Sn2Se3Te (R3m)

This crystal was built from Mo2Se3Te (R3m; itself made from MoSe2 by substitution) by replacing Mo by Sn.

The DFT code relaxed the cell in rVV10, with the DFT code's soft PAW datasets, plane waves to 420 eV, Gaussian smearing of 0.1 eV. That geometry also served for the hybrid HSE06. A copy was also relaxed with r2SCAN+rVV10.

Computing times, on virtual CPUs of a shared AMD EPYC server
Method | k-points | One run
rVV10 | 12×12×12 | 3.1 min on 1 CPU
r2SCAN+rVV10 | 12×12×12 | 60 s on 2 CPUs
HISS | 7×7×7 | 57 s on 8 CPUs
HSE06 | 11×11×11 | 1.9 min on 16 CPUs
One run is the wall time to compute the 6-atom cell from scratch, at fixed geometry with those k-points, plus any analysis of its bands, orbitals and charges, which differs between methods.

The cell's proportions changed by 31% as it relaxed. A machine-learned potential finds that this structure, once disturbed, distorts and gains at least 47 meV per atom. HSE06 tends to make a metal's bands too wide and its moments too large, so a GGA is often nearer to measurement. The density of states is a broadened average over interpolated bands, and can be 20% or more from the value at the Fermi level itself. The geometry comes from the rVV10 functional, which tends to make lattice constants too large, by up to about 3%.

The crystal is trigonal (R3m). Its primitive cell in extended XYZ format, in Å:
6
Lattice="-4.041 0 0 2.0205 -3.4996 0 2.0205 1.1665 12.0474" pbc="T T T"
Se 0 -2.333 4.243
Se 0 0 10.158
Se -2.02 -1.167 1.685
Sn 0 -2.333 0.045
Sn 0 0 5.828
Te 0 -2.333 8.147

Property | rVV10 | HSE06 | r2SCAN+rVV10
Formation energy (eV/atom) | −0.109 | n/a | −0.127
Volume per atom (Å³) | 28.39 | n/a | 26.52
Density of states at E_F (states/eV per atom) | 0.73 | 0.49 | 0.45

It has no band gap in rVV10, and the states at the Fermi level are mainly Se p and Te p. It has none in HSE06 either.

At 0 K, r2SCAN+rVV10 finds a vibration that is very soft or unstable.